Relaxed structures: Au3Ge2

Films of Au3Ge2 were cut with (010), (100) or (110) faces. Each has the bulk's composition, and bare surfaces. The in-plane lattice was held at the bulk's, and all atoms relaxed.

The (010) surface of Au3Ge2 (P-1), 10.5 Å film, relaxed in PBEsol:
20
Lattice="5.2966 0.0002 0 -1.2016 6.6264 0 0 0 23.2214" pbc="T T F"
Ge 4.073 0.042 7.256
Ge 2.099 2.428 7.267
Au 0.246 6.556 7.425
Au 4.394 2.442 8.297
Au 1.133 4.268 8.771
Au 3.748 5.06 9.16
Au 1.352 1.576 9.771
Ge 3.671 0.502 10.065
Au 0.423 5.77 11.165
Ge 1.413 3.394 11.644
Ge 3.897 3.913 11.577
Au 4.887 1.537 12.056
Ge 2.84 0.179 13.156
Au 3.958 5.732 13.451
Au 1.562 2.247 14.061
Au 4.177 3.04 14.451
Au 0.916 4.865 14.925
Au 5.064 0.751 15.797
Ge 2.438 0.639 15.965
Ge 3.211 4.879 15.954

The (100) surface of Au3Ge2 (P-1), 9.8 Å film, relaxed in PBEsol:
20
Lattice="6.7344 -0.0013 0 -0.7003 5.6003 0 0 0 22.4952" pbc="T T F"
Ge 0.091 0.76 7.056
Au -0.161 3.29 7.39
Ge 1.721 5.106 7.381
Au 4.26 4.87 8.035
Au 4.441 2.028 8.688
Au 1.757 1.639 8.911
Au -0.027 4.824 9.725
Ge 2.631 3.916 9.914
Ge 6.411 2.31 10.376
Au 5.011 0.124 10.92
Au 2.914 1.849 11.575
Ge 0.814 5.264 12.119
Ge 4.595 3.657 12.581
Au 0.518 2.751 12.77
Au 6.169 0.334 13.584
Au 2.784 5.546 13.808
Au 2.965 2.704 14.46
Ge 5.504 2.468 15.114
Au 0.652 4.285 15.105
Ge 1.101 1.214 15.439

The (110) surface of Au3Ge2 (P-1), 8.9 Å film, relaxed in PBEsol:
20
Lattice="6.1872 0.0013 0 -0.2665 6.7292 0 0 0 21.075" pbc="T T F"
Ge 2.005 0.753 6.739
Au 4.21 1.901 6.957
Au 1.818 5.043 7.524
Au 5.603 6.451 7.606
Ge 4.316 4.327 7.682
Au 0.459 2.603 8.032
Au 1.728 0.481 9.425
Ge 4.236 0.769 9.383
Ge 2.09 3.686 9.706
Au 4.633 3.321 10.097
Au 5.301 5.916 10.978
Ge 1.656 5.55 11.369
Ge 5.965 1.738 11.692
Au 2.286 2.026 11.65
Au 3.287 6.632 13.043
Ge 5.618 4.91 13.393
Au 4.331 2.786 13.469
Au 1.929 4.193 13.551
Au 5.991 0.606 14.118
Ge 2.009 1.753 14.336
